Relaxed structures: SrTiO3

In SrTiO3, one Sr atom in 8 was replaced by Rb or Y. All runs used one cell of 40 atoms, in which the atoms and the lattice relaxed.

Rb substituting for Sr in SrTiO3 (Pm-3m), 1 in 8, relaxed in PBEsol (VASP):
{"group": "Pm-3m", "cell": {"a": 7.807}, "sites": [["O", "12i", 0, 0.2566, 0.2566], ["O", "12j", 0.2519, 0.2519, 0.5], ["Rb", "1a", 0, 0, 0], ["Sr", "1b", 0.5, 0.5, 0.5], ["Sr", "3c", 0, 0.5, 0.5], ["Sr", "3d", 0, 0, 0.5], ["Ti", "8g", 0.2499, 0.2499, 0.2499]]}

Y substituting for Sr in SrTiO3 (Pm-3m), 1 in 8, relaxed in PBEsol (VASP):
{"group": "Pm-3m", "cell": {"a": 7.776}, "sites": [["O", "12i", 0, 0.2428, 0.2428], ["O", "12j", 0.2479, 0.2479, 0.5], ["Sr", "1b", 0.5, 0.5, 0.5], ["Sr", "3c", 0, 0.5, 0.5], ["Sr", "3d", 0, 0, 0.5], ["Ti", "8g", 0.2494, 0.2494, 0.2494], ["Y", "1a", 0, 0, 0]]}
